Relaxed structures: TaNbCo2

Films of TaNbCo2 with (010) faces were cut to different thicknesses. Each has the bulk's composition, and bare surfaces. Indices refer to the conventional cell of the ordered crystal (P21/m). The in-plane lattice was held at the bulk's, and all atoms relaxed.

The (010) surface of TaNbCo2 (P21/m), 3.9 Å film, relaxed in r2SCAN (VASP):
8
Lattice="6.0565 -0.0005 0 -1.5146 4.7468 0 0 0 14.9538" pbc="T T F"
Co 3.833 1.389 6.55
Co 0.714 1.469 6.561
Nb -0.76 3.685 6.638
Ta 2.271 3.639 6.697
Ta 2.271 1.108 8.257
Nb 5.302 1.061 8.316
Co 3.828 3.277 8.393
Co 0.709 3.357 8.404

The (010) surface of TaNbCo2 (P21/m), 3.9 Å film, relaxed in PBEsol (Quantum ESPRESSO):
8
Lattice="6.0326 -0.0003 0 -1.5084 4.7044 0 0 0 14.9538" pbc="T T F"
Co 3.821 1.388 6.554
Co 0.708 1.459 6.563
Nb -0.759 3.66 6.635
Ta 2.263 3.614 6.696
Nb 5.283 1.044 8.319
Ta 2.261 1.09 8.258
Co 3.816 3.245 8.391
Co 0.703 3.317 8.4

The (010) surface of TaNbCo2 (P21/m), 5.9 Å film, relaxed in r2SCAN (VASP):
12
Lattice="6.0565 -0.0005 0 -1.5146 4.7468 0 0 0 16.9076" pbc="T T F"
Nb -0.759 3.675 6.426
Co 3.771 1.532 6.596
Co 0.776 1.609 6.564
Ta 2.265 3.662 6.786
Ta 2.258 1.044 8.454
Nb 5.334 0.997 8.454
Co 4.008 3.221 8.454
Co 0.517 3.267 8.454
Ta 2.265 3.662 10.121
Co 3.771 1.532 10.312
Co 0.776 1.609 10.343
Nb -0.759 3.675 10.481

The (010) surface of TaNbCo2 (P21/m), 5.9 Å film, relaxed in PBEsol (Quantum ESPRESSO):
12
Lattice="6.0326 -0.0003 0 -1.5084 4.7044 0 0 0 16.9076" pbc="T T F"
Nb -0.759 3.657 6.433
Co 3.762 1.519 6.598
Co 0.771 1.593 6.568
Ta 2.255 3.632 6.791
Ta 2.251 1.03 8.454
Nb 5.314 0.973 8.454
Co 0.509 3.234 8.454
Co 3.994 3.182 8.454
Ta 2.255 3.632 10.117
Co 3.762 1.519 10.31
Co 0.771 1.593 10.34
Nb -0.759 3.657 10.475

The (010) surface of TaNbCo2 (P21/m), 7.8 Å film, relaxed in r2SCAN (VASP):
16
Lattice="6.0565 -0.0005 0 -1.5146 4.7468 0 0 0 18.8614" pbc="T T F"
Nb -0.731 3.645 6.47
Co 3.699 1.431 6.593
Co 0.847 1.536 6.564
Ta 2.242 3.631 6.82
Nb 5.343 0.948 8.316
Co 3.985 3.162 8.428
Ta 2.264 1.042 8.537
Co 0.54 3.235 8.477
Ta 2.278 3.704 10.325
Co 4.002 1.511 10.384
Co 0.556 1.584 10.434
Nb -0.801 3.798 10.546
Ta 2.3 1.115 12.041
Co 3.695 3.21 12.297
Co 0.842 3.316 12.268
Nb 5.273 1.101 12.391

The (010) surface of TaNbCo2 (P21/m), 7.8 Å film, relaxed in PBEsol (Quantum ESPRESSO):
16
Lattice="6.0326 -0.0003 0 -1.5084 4.7044 0 0 0 18.8614" pbc="T T F"
Nb -0.728 3.626 6.476
Co 3.682 1.433 6.601
Co 0.847 1.528 6.572
Ta 2.232 3.609 6.831
Nb 5.325 0.928 8.313
Co 3.975 3.131 8.436
Ta 2.255 1.032 8.544
Co 0.529 3.206 8.482
Ta 2.269 3.672 10.318
Co 3.995 1.498 10.38
Co 0.55 1.573 10.425
Nb -0.801 3.776 10.548
Ta 2.293 1.095 12.03
Co 3.677 3.176 12.289
Co 0.842 3.271 12.261
Nb 5.252 1.078 12.385
